Relaxed structures: Ge5Sn3

The amount of Ga in Ge5Sn3 was varied, by putting it in place of one Sn atom (site 3 of 3) in cells of 32 and 16 atoms. In each cell the atoms and the lattice relaxed.

Ga substituting for Sn (site 3 of 3) in Ge5Sn3 (Pm), 8.33% Ga, relaxed in PBEsol:
32
Lattice="-6.9603 0 7.2904 6.9609 0 7.2909 -6.9606 8.3982 -0.0003" pbc="T T T"
Ge -0.342 0.127 2.468
Sn -2.981 4.193 2.469
Ge 0.421 0.007 4.825
Ge 0.421 4.192 4.825
Ge -4.061 0.01 4.855
Ge 2.901 0.008 4.864
Ge -6.543 4.171 4.888
Ge -4.061 4.189 4.855
Ge -0.388 2.1 5.973
Sn 3.961 2.1 6.034
Sn -9.999 6.302 6.029
Ge -7.336 6.305 5.972
Sn -3.039 6.295 6.029
Ge -0.376 6.292 5.972
Ge -7.297 2.1 6.123
Sn -3.049 2.1 6.073
Ga -6.514 2.1 8.499
Ge -4.05 2.1 8.488
Sn 0.449 2.1 8.505
Ge 3.073 2.1 8.491
Ge -10.849 6.292 8.5
Sn -6.525 6.276 8.521
Ge -3.888 6.306 8.5
Sn 0.436 6.321 8.521
Sn -3.048 0.035 9.738
Sn -3.048 4.164 9.738
Ge -0.41 0 9.845
Sn 3.98 0.006 9.76
Ge -7.302 4.072 9.758
Ge -0.41 4.199 9.845
Ge 0.418 0.029 12.179
Ge -4.059 4.191 12.154

Ga substituting for Sn (site 3 of 3) in Ge5Sn3 (Pm), 16.7% Ga, relaxed in PBEsol:
16
Lattice="-6.9515 4.1656 -0.0005 6.9515 4.1656 0.0005 -0.0005 -4.1656 -7.2519" pbc="T T T"
Ga 0.446 -2.083 -6.056
Ge -4.044 2.083 -6.053
Ge 3.042 2.083 -6.054
Sn 0.422 2.083 -6.015
Ge -0.355 -0.116 -4.781
Sn -2.988 0.028 -4.813
Sn 3.964 -0.028 -4.812
Ge -0.355 4.282 -4.781
Ge 0.409 0.021 -2.427
Ge 0.409 4.145 -2.427
Ge -4.064 4.168 -2.423
Ge 2.887 4.164 -2.423
Sn -2.995 2.083 -1.251
Ge -0.37 6.248 -1.301
Ge -0.335 2.083 -1.184
Sn 3.924 2.083 -1.214
